Ga3Al2N3Sb2 (R3m)

Ga3Al2N3Sb2 was modelled from Ga3Al2As3Sb2 (R3m; itself made from GaAs by substitution) by replacing As by N.

Method
PBEsol: plane-wave DFT (VASP), gave the structure
PET-OMat-S: machine-learned potential, relaxed for itself

Computing times, on virtual CPUs of a shared server
Method | k-points | One run
PBEsol (VASP) | 11×11×11 | 2.6 min on 8 CPUs
PET-OMat-S | n/a | under 1 s on 1 CPU
One run is the wall time to compute the 10-atom cell from scratch, at fixed geometry with those k-points, plus any analysis of its bands, orbitals and charges, which differs between methods.

An atom moved by 1.4 Å as the cell relaxed, so its bonds may not be those that it was built with. The cell's proportions changed by 51% as it relaxed. A machine-learned potential finds that this structure, once disturbed, distorts and gains at least 28 meV per atom. The density of states is a broadened average over interpolated bands, and can be 20% or more from the value at the Fermi level itself.

Structure
The crystal is trigonal, R3m (No. 160, hexagonal axes), with a = 3.134 Å, c = 58.219 Å. Its sites are Al 3a (0, 0, 0.0156), 3a (0, 0, 0.5840); Ga 3a (0, 0, 0.3935), 3a (0, 0, 0.8276), 3a (0, 0, 0.2065); N 3a (0, 0, 0.0482), 3a (0, 0, 0.8623), 3a (0, 0, 0.2407); Sb 3a (0, 0, 0.4400), 3a (0, 0, 0.6317).

Stability
At 0 K, PET-OMat-S finds a vibration that is very soft or unstable.

Properties
Property | Method and value
Formation energy (eV/atom) | PBEsol gives −0.343, PET-OMat-S gives −0.275
Volume per atom (Å³) | PBEsol gives 16.50, PET-OMat-S gives 17.33
Density of states at E_F (states/eV per atom) | PBEsol gives 0.20

It has no band gap in PBEsol.